Monoclinic Y4Ga2O from first principles

Y4Ga2O was modelled from Y4In2O (P21/m) by replacing In by Ga.

Method
Structure relaxed by r2SCAN in the program VASP. Also run on that structure: GAM (VASP). Relaxed separately: PBEsol (VASP) and the machine-learned potential SevenNet-l3i5.

Computing times, on virtual CPUs of a shared AMD EPYC server
Method | k-points | One run
r2SCAN (VASP) | 5×5×4 | 3 min on 16 CPUs
PBEsol (VASP) | 5×5×4 | 3.6 min on 8 CPUs
GAM (VASP) | 5×5×4 | 5.8 min on 4 CPUs
SevenNet-l3i5 | n/a | under 1 s on 1 CPU
One run is the wall time to compute the 14-atom cell from scratch, at fixed geometry with those k-points, plus any analysis of its bands, orbitals and charges, which differs between methods.

GAM is a nonseparable gradient functional of the Minnesota family, made for molecules, including those with transition metals. The density of states is a broadened average over interpolated bands, and can be 20% or more from the value at the Fermi level itself.

Structure
data_Y4Ga2O
_symmetry_space_group_name_H-M 'P21/m'
_symmetry_Int_Tables_number 11
_cell_length_a 6.375
_cell_length_b 6.754
_cell_length_c 8.398
_cell_angle_alpha 90
_cell_angle_beta 109.11
_cell_angle_gamma 90
loop_
_atom_site_label
_atom_site_fract_x
_atom_site_fract_y
_atom_site_fract_z
O1 0.2702 0.25 0.1988
Y1 0.0616 0.25 0.3633
Y2 0.0979 0.25 0.9263
Y3 0.5094 0.0037 0.2619
Ga1 0.6977 0.25 0.0362
Ga2 0.2353 0.75 0.428

Properties
Method | Formation energy (eV/atom) | Volume per atom (Å³) | Density of states within 0.4 eV of E_F (states/eV per atom)
r2SCAN | −1.363 | 24.40 | 0.51
PBEsol | −1.242 | 23.54 | 0.63
SevenNet-l3i5 | −1.160 | 25.15 | n/a
GAM | n/a | n/a | 0.70

It has no band gap in r2SCAN.